Trigonal PtAsF from first principles

The starting structure is that of PtS2 (P-3m1), with S replaced by equal parts of As and F in one ordered arrangement.

Method
VASP relaxed the cell in rev-vdW-DF2, with PBE PAW potentials (F, As, Pt), a 520 eV cutoff, Gaussian smearing of 0.02 eV. That geometry also served for the hybrid HSE06@PBE (GPAW), GLLB-SC (GPAW) and r2SCAN+rVV10 (VASP).

Computing times, on virtual CPUs of a shared server
Method | k-points | One run
rev-vdW-DF2 (VASP) | 9×9×6 | not given
GLLB-SC (GPAW) | 9×9×6 | 52 s on 2 CPUs
r2SCAN+rVV10 (VASP) | 9×9×6 | not given
HSE06@PBE (GPAW) | 5×5×3 | 45 s on 2 CPUs
One run is the wall time to compute the 3-atom cell from scratch, at fixed geometry with those k-points, plus any analysis of its bands, orbitals and charges, which differs between methods.

The HSE06@PBE k-mesh misses a band edge, which was reached by a step of 0.30 eV along the rev-vdW-DF2 bands. Spin-orbit coupling is left out of the properties listed below, though the crystal holds Pt.

Properties
Property | Method and value
Band gap (eV) | rev-vdW-DF2 gives 0.44, HSE06@PBE gives 0.89, GLLB-SC gives 0.93, r2SCAN+rVV10 gives 0.58
Formation energy (eV/atom) | rev-vdW-DF2 gives −0.816
Volume per atom (Å³) | rev-vdW-DF2 gives 16.73
Harmonic-mean electron mass (m_e) | GLLB-SC gives 0.712, r2SCAN+rVV10 gives 0.710
Harmonic-mean hole mass (m_e) | GLLB-SC gives 0.48, r2SCAN+rVV10 gives 0.40

In rev-vdW-DF2 the gap is indirect; the conduction edge is mainly Pt d and As p. Local-orbital optB88-vdW in the program CP2K has no result, as it failed a test of convergence.

Structure
data_PtAsF
_symmetry_space_group_name_H-M 'P3m1'
_symmetry_Int_Tables_number 156
_cell_length_a 3.45
_cell_length_b 3.45
_cell_length_c 4.869
_cell_angle_alpha 90
_cell_angle_beta 90
_cell_angle_gamma 120
loop_
_atom_site_label
_atom_site_fract_x
_atom_site_fract_y
_atom_site_fract_z
F1 0 0 0.7212
As1 0.6667 0.3333 0.2817
Pt1 0.3333 0.6667 0.9972